Orthorhombic LiRu2P from first principles

LiRu2P was derived from MgRu2P (Cmcm) by replacing Mg by Li.

How was it computed?
VASP relaxed the cell in r2SCAN, with PBE PAW potentials (Li_sv, P, Ru_pv), a 520 eV cutoff, Gaussian smearing of 0.1 eV. A copy was also relaxed with the machine-learned potential MACE-MPA-0.

Computing times, on virtual CPUs of a shared Intel Xeon server
Method | k-points | One run
r2SCAN (VASP) | 11×6×11 | not given
r2SCAN (GPAW) | 11×6×11 | 5 min on 8 CPUs
OFR2 (VASP) | 11×6×11 | not given
MACE-MPA-0 | n/a | under 1 s on 1 CPU
PBEsol+DMFT (w2dynamics) | 12×12×6 | not given
One run is the wall time to compute the 8-atom cell from scratch, at fixed geometry with those k-points, plus any analysis of its bands, orbitals and charges, which differs between methods. DMFT's k-points and times are for primitive cells, which can have fewer atoms, and one run covers its bands and all the iterations of its loop.

The cell's proportions changed by 28% as it relaxed. The formation energy's elemental references include orthorhombic P. The density of states is a broadened average over interpolated bands, and can be 20% or more from the value at the Fermi level itself.

Where are the atoms?
{"space_group": "Cmcm (No. 63)", "abc_angstrom": [3.049, 10.409, 6.474], "angles": [90, 90, 90], "sites": [["Li", "4c", 0, 0.0176, 0.25], ["P", "4c", 0, 0.2197, 0.75], ["Ru", "8f", 0, 0.3648, 0.0147]]}

What does the calculation predict?
Property | r2SCAN | MACE-MPA-0
Formation energy (eV/atom) | −0.406 | −0.375
Volume per atom (Å³) | 12.84 | 12.91
Bulk modulus (GPa) | n/a | 165
Density of states at E_F (states/eV per atom) | 0.35 | n/a

It has no band gap in r2SCAN, and the states at the Fermi level are mainly Ru d. Dynamical mean-field theory (PBEsol+DMFT in w2dynamics; U = 4.7 eV and J = 0.62 eV on Ru d; a static U of 2 eV on P p) describes the paramagnet at 600 K. Such results depend on U and J, and some true Mott insulators stay metals. The paramagnet is a Fermi liquid. It has a mass enhancement of 1.2 and no large unscreened d moment.

What is known of its stability?
At 0 K, MACE-MPA-0 finds no imaginary vibration in a supercell of 32 atoms.